Relaxed structures: BiSb3Te6

A uniaxial stress strained BiSb3Te6 along [1-100]. Positive strain is tensile. The atoms and the rest of the lattice relaxed, so that the only stress is the imposed one.

BiSb3Te6 (R3m), -2.4% uniaxial strain along [1-100], relaxed in PBE+D3(BJ) (VASP):
{"group": "Cm", "cell": {"a": 7.273, "b": 4.333, "c": 20.32, "beta": 97.8}, "sites": [["Bi", "2a", 0.3004, 0, 0.9011], ["Sb", "2a", 0.1987, 0, 0.5962], ["Sb", "2a", 0.2006, 0.5, 0.1019], ["Sb", "2a", 0.3005, 0.5, 0.4015], ["Te", "2a", 0.0015, 0, 0.0045], ["Te", "2a", 0.1036, 0.5, 0.8115], ["Te", "2a", 0.1049, 0, 0.3161], ["Te", "2a", 0.3943, 0.5, 0.6815], ["Te", "2a", 0.396, 0, 0.187], ["Te", "2a", 0.4996, 0, 0.4988]]}

BiSb3Te6 (R3m), -1.2% uniaxial strain along [1-100], relaxed in PBE+D3(BJ) (VASP):
{"group": "Cm", "cell": {"a": 7.362, "b": 4.316, "c": 20.218, "beta": 97.43}, "sites": [["Bi", "2a", 0.3004, 0, 0.901], ["Sb", "2a", 0.1987, 0, 0.5962], ["Sb", "2a", 0.2006, 0.5, 0.102], ["Sb", "2a", 0.3004, 0.5, 0.4014], ["Te", "2a", 0.0015, 0, 0.0046], ["Te", "2a", 0.1037, 0.5, 0.8115], ["Te", "2a", 0.1051, 0, 0.316], ["Te", "2a", 0.3941, 0.5, 0.6815], ["Te", "2a", 0.3959, 0, 0.187], ["Te", "2a", 0.4996, 0, 0.4988]]}

BiSb3Te6 (R3m), +1.2% uniaxial strain along [1-100], relaxed in PBE+D3(BJ) (VASP):
{"group": "Cm", "cell": {"a": 7.541, "b": 4.289, "c": 19.997, "beta": 96.77}, "sites": [["Bi", "2a", 0.1997, 0.5, 0.0991], ["Sb", "2a", 0.1996, 0, 0.5988], ["Sb", "2a", 0.2993, 0, 0.8978], ["Sb", "2a", 0.3012, 0.5, 0.4037], ["Te", "2a", 0.0004, 0.5, 0.5013], ["Te", "2a", 0.1045, 0.5, 0.8128], ["Te", "2a", 0.1064, 0, 0.3184], ["Te", "2a", 0.3944, 0.5, 0.6841], ["Te", "2a", 0.3961, 0, 0.1886], ["Te", "2a", 0.4985, 0.5, 0.9954]]}

BiSb3Te6 (R3m), +2.4% uniaxial strain along [1-100], relaxed in PBE+D3(BJ) (VASP):
{"group": "Cm", "cell": {"a": 7.63, "b": 4.278, "c": 19.882, "beta": 96.51}, "sites": [["Bi", "2a", 0.1998, 0.5, 0.0991], ["Sb", "2a", 0.1997, 0, 0.5989], ["Sb", "2a", 0.2991, 0, 0.8977], ["Sb", "2a", 0.301, 0.5, 0.4036], ["Te", "2a", 0.0004, 0.5, 0.5013], ["Te", "2a", 0.1045, 0.5, 0.8127], ["Te", "2a", 0.1065, 0, 0.3184], ["Te", "2a", 0.3943, 0.5, 0.6842], ["Te", "2a", 0.3962, 0, 0.1887], ["Te", "2a", 0.4984, 0.5, 0.9954]]}

BiSb3Te6 (R3m), +2.4% uniaxial strain along [1-100], other dimensions held, relaxed in PBE+D3(BJ) (VASP):
{"group": "Cm", "cell": {"a": 7.63, "b": 4.302, "c": 20.117, "beta": 97.26}, "sites": [["Bi", "2a", 0.2011, 0.5, 0.0986], ["Sb", "2a", 0.2013, 0, 0.5983], ["Sb", "2a", 0.2975, 0, 0.8983], ["Sb", "2a", 0.2993, 0.5, 0.4042], ["Te", "2a", 0.0005, 0.5, 0.5013], ["Te", "2a", 0.1015, 0.5, 0.8141], ["Te", "2a", 0.1032, 0, 0.3197], ["Te", "2a", 0.3976, 0.5, 0.6829], ["Te", "2a", 0.3994, 0, 0.1872], ["Te", "2a", 0.4987, 0.5, 0.9955]]}
